Relaxed structures: CoNi3Al2

In CoNi3Al2, every Ni atom was replaced by Cu or Pt. Each began in the structure of CoNi3Al2, and the atoms and the lattice relaxed within its symmetry.

CoPt3Al2 (P4mm), held on the lattice of CoNi3Al2, spin-polarized, relaxed in PBEsol (VASP):
{"group": "P4mm", "cell": {"a": 2.792, "c": 8.61}, "sites": [["Al", "1a", 0, 0, 0.644], ["Al", "1b", 0.5, 0.5, 0.1777], ["Co", "1b", 0.5, 0.5, 0.5137], ["Pt", "1a", 0, 0, 0.0174], ["Pt", "1a", 0, 0, 0.3403], ["Pt", "1b", 0.5, 0.5, 0.807]]}
